Relaxed structures: Y3Cu3AlIn2

The Al and In atoms of Y3Cu3AlIn2 were arranged in different patterns on the sites that they share. All patterns used one cell of 18 atoms with 6 of these sites, and the atoms and the lattice relaxed.

Y3Cu3AlIn2 (Amm2), Amm2 order with 67% unlike pairs, relaxed in r2SCAN (VASP):
{"group": "Amm2", "cell": {"a": 3.916, "b": 12.798, "c": 7.292}, "sites": [["Al", "2b", 0.5, 0, 0.7549], ["Cu", "2a", 0, 0, 0.98], ["Cu", "4e", 0.5, 0.1619, 0.5058], ["In", "4e", 0.5, 0.1248, 0.1236], ["Y", "2a", 0, 0, 0.4189], ["Y", "4d", 0, 0.2043, 0.7937]]}

Y3Cu3AlIn2 (Amm2), Amm2 order with 67% unlike pairs, relaxed in PBEsol (VASP):
{"group": "Amm2", "cell": {"a": 3.876, "b": 12.678, "c": 7.225}, "sites": [["Al", "2b", 0.5, 0, 0.7533], ["Cu", "2a", 0, 0, 0.9815], ["Cu", "4e", 0.5, 0.1622, 0.5055], ["In", "4e", 0.5, 0.1255, 0.1242], ["Y", "2a", 0, 0, 0.4183], ["Y", "4d", 0, 0.2043, 0.7938]]}

Y3Cu3AlIn2 (Ama2), relaxed in PBEsol (VASP):
{"group": "Ama2", "cell": {"a": 7.762, "b": 12.55, "c": 7.294}, "sites": [["Al", "4b", 0.25, 0.1226, 0.8782], ["Cu", "4a", 0, 0, 0.9925], ["Cu", "4b", 0.25, 0.1656, 0.5098], ["Cu", "4b", 0.25, 0.3276, 0.9954], ["In", "4b", 0.25, 0.0018, 0.2507], ["In", "4b", 0.25, 0.374, 0.3715], ["Y", "4a", 0, 0, 0.5906], ["Y", "8c", 0.0014, 0.2933, 0.7057]]}

Y3Cu3AlIn2 (Amm2), Amm2 order with 33% unlike pairs, relaxed in r2SCAN (VASP):
{"group": "Amm2", "cell": {"a": 7.847, "b": 12.661, "c": 7.364}, "sites": [["Al", "4d", 0, 0.1195, 0.8592], ["Cu", "4c", 0.2409, 0, 0.973], ["Cu", "4d", 0, 0.1707, 0.4872], ["Cu", "4e", 0.5, 0.1664, 0.4819], ["In", "2a", 0, 0, 0.2314], ["In", "2b", 0.5, 0, 0.2322], ["In", "4e", 0.5, 0.1263, 0.8573], ["Y", "4c", 0.2459, 0, 0.5733], ["Y", "8f", 0.2445, 0.207, 0.1883]]}

Y3Cu3AlIn2 (Amm2), Amm2 order with 33% unlike pairs, relaxed in PBEsol (VASP):
{"group": "Amm2", "cell": {"a": 7.763, "b": 12.549, "c": 7.297}, "sites": [["Al", "4e", 0.5, 0.1208, 0.8759], ["Cu", "4c", 0.2588, 0, 0.9914], ["Cu", "4d", 0, 0.1664, 0.4998], ["Cu", "4e", 0.5, 0.1706, 0.5047], ["In", "2a", 0, 0, 0.2508], ["In", "2b", 0.5, 0, 0.2507], ["In", "4d", 0, 0.1267, 0.8745], ["Y", "4c", 0.2536, 0, 0.5909], ["Y", "8f", 0.2549, 0.2069, 0.206]]}
